Relaxed structures: RuAg2O2F4

In RuAg2O2F4, a fraction x of the O atoms was replaced by S. Every composition used one cell of 9 atoms with 2 of these sites, and the atoms and the lattice relaxed.

RuAg2O2F4 (C2/m), relaxed in r2SCAN+rVV10 (VASP):
{"group": "C2/m", "cell": {"a": 9.338, "b": 5.69, "c": 5.313, "beta": 120.28}, "sites": [["Ag", "4i", 0.2235, 0.5, 0.2401], ["F", "8j", 0.0741, 0.2454, 0.8278], ["O", "4i", 0.1957, 0, 0.3133], ["Ru", "2a", 0, 0, 0]]}

RuAg2O2F4 (C2/m), relaxed in SCAN+rVV10 (VASP):
{"group": "C2/m", "cell": {"a": 9.373, "b": 5.708, "c": 5.25, "beta": 119.58}, "sites": [["Ag", "4i", 0.2203, 0.5, 0.2354], ["F", "8j", 0.076, 0.2449, 0.8294], ["O", "4i", 0.1919, 0, 0.3148], ["Ru", "2a", 0, 0, 0]]}

RuAg2O2F4 (C2/m), relaxed in LDA (SIESTA):
{"group": "C2/m", "cell": {"a": 8.983, "b": 5.435, "c": 5.246, "beta": 120.04}, "sites": [["Ag", "4i", 0.2226, 0.5, 0.248], ["F", "8j", 0.0724, 0.251, 0.817], ["O", "4i", 0.2065, 0, 0.3116], ["Ru", "2a", 0, 0, 0]]}

RuAg2SOF4 (Cm), unstable to distortion according to a learned potential, relaxed in r2SCAN+rVV10 (VASP):
{"group": "Cm", "cell": {"a": 9.778, "b": 5.377, "c": 5.961, "beta": 125.32}, "sites": [["Ag", "2a", 0.2289, 0, 0.7329], ["Ag", "2a", 0.2968, 0.5, 0.3023], ["F", "4b", 0.0834, 0.2463, 0.3074], ["F", "4b", 0.4326, 0.2546, 0.7078], ["O", "2a", 0.1993, 0, 0.0605], ["Ru", "2a", 0.0025, 0, 0.0129], ["S", "2a", 0.2404, 0.5, 0.8609]]}

RuAg2SOF4 (Cm), unstable to distortion according to a learned potential, relaxed in SCAN+rVV10 (VASP):
{"group": "Cm", "cell": {"a": 9.788, "b": 5.368, "c": 5.955, "beta": 125.13}, "sites": [["Ag", "2a", 0.2264, 0, 0.7291], ["Ag", "2a", 0.2987, 0.5, 0.3058], ["F", "4b", 0.0855, 0.2463, 0.3074], ["F", "4b", 0.4311, 0.2543, 0.7078], ["O", "2a", 0.1971, 0, 0.055], ["Ru", "2a", 0.0026, 0, 0.0129], ["S", "2a", 0.2421, 0.5, 0.8669]]}

RuAg2SOF4 (Cm), unstable to distortion according to a learned potential, relaxed in LDA (SIESTA) (doubtful: it relaxed to a cell whose proportions differ from the given one's by over 8%):
{"group": "Cm", "cell": {"a": 9.725, "b": 4.989, "c": 6.072, "beta": 127.85}, "sites": [["Ag", "2a", 0.1944, 0, 0.6875], ["Ag", "2a", 0.2924, 0.5, 0.3142], ["F", "4b", 0.0682, 0.2536, 0.8414], ["F", "4b", 0.4166, 0.2452, 0.1372], ["O", "2a", 0.28, 0.5, 0.6594], ["Ru", "2a", 0.4953, 0.5, 0.9964], ["S", "2a", 0.2682, 0, 0.3852]]}

RuAg2S2F4 (C2/m), spin-polarized, unstable to distortion according to a learned potential, relaxed in r2SCAN+rVV10 (VASP):
{"group": "C2/m", "cell": {"a": 9.933, "b": 5.096, "c": 6.408, "beta": 125.42}, "sites": [["Ag", "4i", 0.2009, 0, 0.6914], ["F", "8j", 0.0779, 0.251, 0.8637], ["Ru", "2a", 0, 0, 0], ["S", "4i", 0.2397, 0.5, 0.62]]}

RuAg2S2F4 (C2/m), spin-polarized, unstable to distortion according to a learned potential, relaxed in LDA (SIESTA):
{"group": "C2/m", "cell": {"a": 9.725, "b": 4.985, "c": 6.343, "beta": 126.91}, "sites": [["Ag", "4i", 0.1955, 0, 0.6885], ["F", "8j", 0.0771, 0.2541, 0.8603], ["Ru", "2a", 0, 0, 0], ["S", "4i", 0.2314, 0.5, 0.6112]]}
